Relaxed structures: BaZrO3

The crystal structure of BaZrO3 was changed from Pm-3m to P4mm, R3m or Amm2. The composition was held, and the atoms and the lattice relaxed within each structure's symmetry.

BaZrO3 (Pm-3m), started as Pm-3m, relaxed in PBEsol (VASP):
{"group": "Pm-3m", "cell": {"a": 4.191}, "sites": [["Ba", "1b", 0.5, 0.5, 0.5], ["O", "3d", 0, 0, 0.5], ["Zr", "1a", 0, 0, 0]]}
